Relaxed structures: Mo4S6TeSe

Biaxial strain was applied to a sheet of Mo4S6TeSe in its plane. Positive strain is tensile. Only the atoms relaxed in the strained cells.

A sheet of Mo4S6TeSe, -1.5% biaxial strain in its plane, relaxed in PBEsol (GPAW):
12
Lattice="5.4358 3.1463 0 -5.4358 3.1463 0 0 0 16.3312" pbc="T T F"
Te -0.957 4.719 6.307
Se -0.957 1.573 6.538
S -3.676 3.147 6.71
S 1.76 3.146 6.71
Mo 0.866 1.573 8.261
Mo -1.882 3.138 8.268
Mo 3.554 3.155 8.268
Mo 0.876 4.719 8.267
S -0.954 1.573 9.807
S 1.755 3.142 9.835
S -3.681 3.151 9.835
S -0.958 4.719 9.787

A sheet of Mo4S6TeSe, +1.5% biaxial strain in its plane, relaxed in PBEsol (GPAW):
12
Lattice="5.6013 3.2421 0 -5.6013 3.2421 0 0 0 16.3312" pbc="T T F"
Te -0.986 4.863 6.352
Se -0.985 1.621 6.574
S -3.788 3.242 6.74
S 1.813 3.242 6.74
Mo 0.897 1.621 8.26
Mo -1.946 3.228 8.267
Mo 3.655 3.256 8.267
Mo 0.913 4.863 8.266
S -0.987 4.863 9.743
S -0.981 1.621 9.772
S -3.794 3.247 9.806
S 1.808 3.237 9.806

A sheet of Mo4S6TeSe, +3% biaxial strain in its plane, relaxed in PBEsol (GPAW):
12
Lattice="5.6841 3.29 0 -5.6841 3.29 0 0 0 16.3312" pbc="T T F"
Te -1.001 4.935 6.373
Se -1 1.645 6.59
S -3.844 3.29 6.754
S 1.84 3.29 6.754
Mo 0.912 1.645 8.26
Mo -1.979 3.274 8.266
Mo 3.706 3.306 8.266
Mo 0.931 4.935 8.266
S -1.001 4.935 9.723
S -0.995 1.645 9.756
S -3.85 3.296 9.792
S 1.834 3.284 9.792
